Na2MgSnTe4 (P2/m)

Na2MgSnTe4 was derived from Na2MgZrSe4 (P2/m) by replacing Se by Te, then replacing Zr by Sn.

Method
Our DFT code relaxed the cell in r2SCAN, with our DFT code's soft PAW datasets, plane waves to 500 eV, Gaussian smearing of 0.1 eV. A copy was also relaxed with PBEsol (our DFT code) and the machine-learned potential PET-OMAD-S.

Computing times, on virtual CPUs of a shared AMD EPYC server
Method | k-points | One run
r2SCAN (our DFT code) | 6×9×5 | 1.9 min on 1 CPU
PBEsol (our DFT code) | 6×9×5 | 68 s on 1 CPU
SCAN+rVV10 (VASP) | 6×9×5 | not given
r2SCAN+SOC (our DFT code) | 6×9×5 | 80 s on 4 CPUs
HSE06 (VASP) | 3×5×3 | not given
HISS (our DFT code) | 6×9×5 | 62 s on 8 CPUs
PET-OMAD-S | n/a | under 1 s on 1 CPU
One run is the wall time to compute the 8-atom cell from scratch, at fixed geometry with those k-points, plus any analysis of its bands, orbitals and charges, which differs between methods.

The density of states is a broadened average over interpolated bands, and can be 20% or more from the value at the Fermi level itself.

Properties
Property | Method and value
Formation energy (eV/atom) | r2SCAN gives −0.742, PBEsol gives −0.599, PET-OMAD-S gives −0.604
Volume per atom (Å³) | r2SCAN gives 29.76, PBEsol gives 29.03, PET-OMAD-S gives 28.93
Bulk modulus (GPa) | PBEsol gives 32, PET-OMAD-S gives 31
Density of states at E_F (states/eV per atom) | r2SCAN gives 0.29, PBEsol gives 0.36
Shear modulus (GPa) | PBEsol gives 15, PET-OMAD-S gives 14
Debye temperature from elasticity (K) | PBEsol gives 185, PET-OMAD-S gives 181
Highest phonon at Γ (cm⁻¹) | r2SCAN gives 217, PBEsol gives 221, PET-OMAD-S gives 215

It has no band gap in r2SCAN, and the states at the Fermi level are mainly Te p.

Stability
At 0 K, r2SCAN finds no imaginary vibration at the zone centre.

Structure
The crystal is monoclinic (P2/m). Its primitive cell in extended XYZ format, in Å:
8
Lattice="-2.2718 7.0319 0 0 0 4.2487 7.9525 0.053 0" pbc="T T T"
Na 0 0 0
Na -1.136 3.516 2.124
Mg 3.976 0.026 2.124
Te 5.157 1.756 0
Te 0.524 5.329 0
Te 1.618 1.801 2.124
Te 4.063 5.284 2.124
Sn 2.84 3.542 0